GaAl7N4Sb4 (R3m)

This crystal was modelled from GaAl7N4P4 (R3m; itself made from AlN by substitution) by replacing P by Sb.

r2SCAN: meta-GGA DFT (our DFT code), gave the structure
HSE06: hybrid DFT (our DFT code), relaxed for itself
PBEsol: plane-wave DFT (our DFT code), relaxed for itself

Computing times, on virtual CPUs of a shared AMD EPYC server
Method | k-points | One run
r2SCAN (our DFT code) | 11×11×11 | 4.2 min on 2 CPUs
r2SCAN (VASP) | 11×11×11 | not given
PBEsol (our DFT code) | 11×11×11 | 2.8 min on 2 CPUs
r2SCAN+D3(BJ)-ATM (our DFT code) | 11×11×11 | 3 min on 2 CPUs
HSE12s+SOC (our DFT code) | 6×6×6 | 8.9 min on 16 CPUs
HSE06 (our DFT code) | 10×10×10 | 2.9 min on 16 CPUs
One run is the wall time to compute the 16-atom cell from scratch, at fixed geometry with those k-points, plus any analysis of its bands, orbitals and charges, which differs between methods.

An atom moved by 1.6 Å as the cell relaxed, so its bonds may not be those that it was built with. The cell's proportions changed by 56% as it relaxed. A machine-learned potential finds that this structure, once disturbed, distorts and gains at least 45 meV per atom. HSE06 tends to make a metal's bands too wide and its moments too large, so a GGA is often nearer to measurement. The density of states is a broadened average over interpolated bands, and can be 20% or more from the value at the Fermi level itself.

The crystal is trigonal (R3m). Its primitive cell in fractional coordinates:
a, b, c = 3.099, 3.099, 34.264 Å; α, β, γ = 92.59°, 90°, 120°
N 0.6726 0.3452 0.0179
N 0.5347 0.0694 0.6041
N 0.3882 0.7764 0.1645
N 0.0303 0.0606 0.0909
Al 0.0118 0.0236 0.0354
Al 0.654 0.308 0.9619
Al 0.2614 0.5228 0.7842
Al 0.873 0.746 0.6191
Al 0.1208 0.2416 0.3624
Al 0.7276 0.4553 0.1829
Al 0.3697 0.7393 0.109
Sb 0.289 0.578 0.8669
Sb 0.9004 0.8009 0.7013
Sb 0.1478 0.2957 0.4435
Sb 0.7543 0.5085 0.2628
Ga 0.5144 0.0287 0.5431

At 0 K, the machine-learned potential PET-OMAD-S finds it unstable, with imaginary vibration at the zone centre (down to 46i cm⁻¹).

Property | Method and value
Formation energy (eV/atom) | r2SCAN gives −0.516, HSE06 gives −0.490, PBEsol gives −0.500
Volume per atom (Å³) | r2SCAN gives 17.78, HSE06 gives 17.51, PBEsol gives 16.93
Density of states within 0.4 eV of E_F (states/eV per atom) | r2SCAN gives 0.27, HSE06 gives 0.19, PBEsol gives 0.30

It has no band gap in r2SCAN. It has none in HSE06 either.